Relaxed structures: GaAlAsSb

A uniaxial stress strained GaAlAsSb along [1-100]. Positive strain is tensile. Indices refer to the conventional cell of the ordered crystal (P3m1). The atoms and the rest of the lattice relaxed, so that the only stress is the imposed one.

GaAlAsSb (P3m1), +1.2% uniaxial strain along [1-100], relaxed in PBE (VASP):
{"group": "Cm", "cell": {"a": 7.417, "b": 4.215, "c": 6.956, "beta": 90.02}, "sites": [["Al", "2a", 0.0001, 0, 0.4846], ["As", "2a", 0.0015, 0, 0.1256], ["Ga", "2a", 0.3337, 0, 0.0133], ["Sb", "2a", 0.3313, 0, 0.6263]]}

GaAlAsSb (P3m1), +2.4% uniaxial strain along [1-100], relaxed in PBE (VASP):
{"group": "Cm", "cell": {"a": 7.505, "b": 4.202, "c": 6.943, "beta": 90.03}, "sites": [["Al", "2a", 0.4997, 0.5, 0.4851], ["As", "2a", 0.0031, 0, 0.1254], ["Ga", "2a", 0.3346, 0, 0.0136], ["Sb", "2a", 0.3292, 0, 0.6257]]}

GaAlAsSb (P3m1), +3.6% uniaxial strain along [1-100], relaxed in PBE (VASP):
{"group": "Cm", "cell": {"a": 7.593, "b": 4.189, "c": 6.93, "beta": 90.04}, "sites": [["Al", "2a", 0.4992, 0.5, 0.4857], ["As", "2a", 0.0047, 0, 0.1252], ["Ga", "2a", 0.3356, 0, 0.0138], ["Sb", "2a", 0.3272, 0, 0.6251]]}

GaAlAsSb (P3m1), +3.6% uniaxial strain along [1-100], other dimensions held, relaxed in PBE (VASP):
{"group": "Cm", "cell": {"a": 7.593, "b": 4.232, "c": 6.967, "beta": 90.0}, "sites": [["Al", "2a", 0.4995, 0.5, 0.4858], ["As", "2a", 0.0035, 0, 0.1256], ["Ga", "2a", 0.3351, 0, 0.0136], ["Sb", "2a", 0.3286, 0, 0.6248]]}
